Relaxed structures: Pt2S2SeTe

The S and Te atoms of Pt2S2SeTe were arranged in different patterns on the sites that they share. All patterns used one cell of 12 atoms with 6 of these sites, and the atoms and the lattice relaxed.

Pt2S2SeTe (P1), Cm order with 46% unlike pairs, relaxed in rev-vdW-DF2 (VASP):
12
Lattice="5.8564 1.885 -0.6623 -2.8845 -1.8853 -5.1451 -0.0004 7.541 0.0003" pbc="T T T"
S 1.314 1.886 -5.421
S 1.314 5.656 -5.42
Se -1.803 1.886 -4.584
Se -1.803 5.656 -4.583
Pt 1.928 0 -3.923
Pt 1.928 3.77 -3.923
S -0.067 0 -2.493
S -0.067 3.77 -2.493
Te 2.741 1.885 -2.266
Te 2.741 5.655 -2.265
Pt 0.432 1.885 -0.978
Pt 0.432 5.656 -0.978

Pt2S2SeTe (P1), Cm order with 54% unlike pairs, relaxed in rev-vdW-DF2 (VASP):
12
Lattice="5.9739 1.882 -0.6356 -2.9632 -1.8824 -5.1306 -0.0003 7.5294 0.0003" pbc="T T T"
Te 1.244 1.882 -5.463
Te 1.244 5.647 -5.463
Se -1.855 1.882 -4.536
Se -1.855 5.647 -4.536
Pt 2 3.765 -3.763
Pt 2 7.529 -3.763
S -0.019 0 -2.465
S -0.019 3.764 -2.464
S 2.65 1.882 -2.3
S 2.65 5.646 -2.3
Pt 0.543 1.882 -1.019
Pt 0.543 5.647 -1.019

Pt2S2SeTe (P1), P1 order with 50% unlike pairs, relaxed in rev-vdW-DF2 (VASP):
12
Lattice="6.0676 1.9444 -0.5498 -3.0978 -1.9362 -5.2168 0.0942 7.5129 0.0375" pbc="T T T"
Te 1.179 1.925 -5.408
S 1.449 5.65 -5.401
Se -1.967 1.824 -4.608
Se -1.874 5.548 -4.61
Pt 1.983 3.863 -3.788
Pt 2.055 7.417 -3.81
S -0.041 0.006 -2.484
S -0.037 3.781 -2.444
Te 2.837 1.84 -2.269
S 2.619 5.63 -2.247
Pt 0.513 1.88 -0.986
Pt 0.55 5.637 -0.968
